Orthorhombic CuBiSe2 from first principles

The starting structure is that of SnS (Pnma), with Sn replaced by equal parts of Cu and Bi and S replaced by Se in one ordered arrangement.

The geometry is from PBE+D3(BJ) (Quantum ESPRESSO, 45 Ry cutoff) under symmetry constraints.

Computing times, on virtual CPUs of a shared server
Method | k-points | One run
PBE+D3(BJ) (Quantum ESPRESSO) | 10×4×10 | 2.7 min on 16 CPUs
One run is the wall time to compute the 8-atom cell from scratch, at fixed geometry with those k-points, plus any analysis of its bands, orbitals and charges, which differs between methods.

A machine-learned potential finds that this structure, once disturbed, distorts and gains at least 13 meV per atom. The density of states is a broadened average over interpolated bands, and can be 20% or more from the value at the Fermi level itself.

The crystal is orthorhombic (Pmmn). Its primitive cell in extended XYZ format, in Å:
8
Lattice="0 0 4.1451 -11.2548 0 0 0 -3.9443 0" pbc="T T T"
Cu -0.191 -0.493 0
Cu -11.063 -2.465 2.073
Se -4.495 -0.493 0
Se -1.418 -0.493 2.073
Se -6.759 -2.465 2.073
Se -9.836 -2.465 0
Bi -3.721 -2.465 2.073
Bi -7.534 -0.493 0

Property | PBE+D3(BJ)
Formation energy (eV/atom) | −0.193
Volume per atom (Å³) | 23.00
Density of states at E_F (states/eV per atom) | 0.21

It has no band gap in PBE+D3(BJ), and the states at the Fermi level are mainly Bi p, Se p and Cu d.